Relaxed structures: YSc3Pd8Cu4

A uniaxial stress strained YSc3Pd8Cu4 along [001]. Positive strain is tensile. Indices refer to the conventional cell of the ordered crystal (Immm). On the tetragonal axes of the simpler crystal in which Y and Sc aren't told apart, [001] is of the type <110>. The atoms and the rest of the lattice relaxed, so that the only stress is the imposed one.

YSc3Pd8Cu4 (Immm), -1.5% uniaxial strain along [001], relaxed in r2SCAN (VASP):
{"group": "Immm", "cell": {"a": 5.801, "b": 7.508, "c": 11.445}, "sites": [["Cu", "2b", 0, 0.5, 0.5], ["Cu", "2d", 0, 0.5, 0], ["Cu", "4i", 0, 0, 0.2505], ["Pd", "16o", 0.2468, 0.2423, 0.3731], ["Sc", "2c", 0, 0, 0.5], ["Sc", "4j", 0, 0.5, 0.2531], ["Y", "2a", 0, 0, 0]]}

YSc3Pd8Cu4 (Immm), -1.5% uniaxial strain along [001], relaxed in PBEsol (VASP):
{"group": "Immm", "cell": {"a": 5.73, "b": 7.494, "c": 11.301}, "sites": [["Cu", "2b", 0, 0.5, 0.5], ["Cu", "2d", 0, 0.5, 0], ["Cu", "4i", 0, 0, 0.2506], ["Pd", "16o", 0.2471, 0.243, 0.3733], ["Sc", "2c", 0, 0, 0.5], ["Sc", "4j", 0, 0.5, 0.2527], ["Y", "2a", 0, 0, 0]]}

YSc3Pd8Cu4 (Immm), -0.75% uniaxial strain along [001], relaxed in r2SCAN (VASP):
{"group": "Immm", "cell": {"a": 5.801, "b": 7.471, "c": 11.532}, "sites": [["Cu", "2b", 0, 0.5, 0.5], ["Cu", "2d", 0, 0.5, 0], ["Cu", "4i", 0, 0, 0.2501], ["Pd", "16o", 0.2469, 0.242, 0.373], ["Sc", "2c", 0, 0, 0.5], ["Sc", "4j", 0, 0.5, 0.2535], ["Y", "2a", 0, 0, 0]]}

YSc3Pd8Cu4 (Immm), -0.75% uniaxial strain along [001], relaxed in PBEsol (VASP):
{"group": "Immm", "cell": {"a": 5.731, "b": 7.457, "c": 11.387}, "sites": [["Cu", "2b", 0, 0.5, 0.5], ["Cu", "2d", 0, 0.5, 0], ["Cu", "4i", 0, 0, 0.2503], ["Pd", "16o", 0.2471, 0.2427, 0.3732], ["Sc", "2c", 0, 0, 0.5], ["Sc", "4j", 0, 0.5, 0.253], ["Y", "2a", 0, 0, 0]]}

YSc3Pd8Cu4 (Immm), +0.75% uniaxial strain along [001], relaxed in r2SCAN (VASP):
{"group": "Immm", "cell": {"a": 5.803, "b": 7.394, "c": 11.707}, "sites": [["Cu", "2b", 0, 0.5, 0.5], ["Cu", "2d", 0, 0.5, 0], ["Cu", "4i", 0, 0, 0.2492], ["Pd", "16o", 0.2471, 0.2412, 0.3727], ["Sc", "2c", 0, 0, 0.5], ["Sc", "4j", 0, 0.5, 0.2544], ["Y", "2a", 0, 0, 0]]}

YSc3Pd8Cu4 (Immm), +0.75% uniaxial strain along [001], relaxed in PBEsol (VASP):
{"group": "Immm", "cell": {"a": 5.732, "b": 7.384, "c": 11.559}, "sites": [["Cu", "2b", 0, 0.5, 0.5], ["Cu", "2d", 0, 0.5, 0], ["Cu", "4i", 0, 0, 0.2495], ["Pd", "16o", 0.2473, 0.2421, 0.3729], ["Sc", "2c", 0, 0, 0.5], ["Sc", "4j", 0, 0.5, 0.2538], ["Y", "2a", 0, 0, 0]]}

YSc3Pd8Cu4 (Immm), +1.5% uniaxial strain along [001], relaxed in r2SCAN (VASP):
{"group": "Immm", "cell": {"a": 5.805, "b": 7.354, "c": 11.794}, "sites": [["Cu", "2b", 0, 0.5, 0.5], ["Cu", "2d", 0, 0.5, 0], ["Cu", "4i", 0, 0, 0.2487], ["Pd", "16o", 0.2472, 0.2407, 0.3725], ["Sc", "2c", 0, 0, 0.5], ["Sc", "4j", 0, 0.5, 0.255], ["Y", "2a", 0, 0, 0]]}

YSc3Pd8Cu4 (Immm), +1.5% uniaxial strain along [001], relaxed in PBEsol (VASP):
{"group": "Immm", "cell": {"a": 5.734, "b": 7.346, "c": 11.645}, "sites": [["Cu", "2b", 0, 0.5, 0.5], ["Cu", "2d", 0, 0.5, 0], ["Cu", "4i", 0, 0, 0.2491], ["Pd", "16o", 0.2474, 0.2417, 0.3727], ["Sc", "2c", 0, 0, 0.5], ["Sc", "4j", 0, 0.5, 0.2543], ["Y", "2a", 0, 0, 0]]}

YSc3Pd8Cu4 (Immm), +1.5% uniaxial strain along [001], other dimensions held, relaxed in r2SCAN (VASP):
{"group": "Immm", "cell": {"a": 5.802, "b": 7.433, "c": 11.794}, "sites": [["Cu", "2b", 0, 0.5, 0.5], ["Cu", "2d", 0, 0.5, 0], ["Cu", "4i", 0, 0, 0.2492], ["Pd", "16o", 0.2472, 0.2411, 0.3726], ["Sc", "2c", 0, 0, 0.5], ["Sc", "4j", 0, 0.5, 0.2545], ["Y", "2a", 0, 0, 0]]}

YSc3Pd8Cu4 (Immm), +1.5% uniaxial strain along [001], other dimensions held, relaxed in PBEsol (VASP):
{"group": "Immm", "cell": {"a": 5.731, "b": 7.421, "c": 11.645}, "sites": [["Cu", "2b", 0, 0.5, 0.5], ["Cu", "2d", 0, 0.5, 0], ["Cu", "4i", 0, 0, 0.2495], ["Pd", "16o", 0.2474, 0.2419, 0.3728], ["Sc", "2c", 0, 0, 0.5], ["Sc", "4j", 0, 0.5, 0.2539], ["Y", "2a", 0, 0, 0]]}
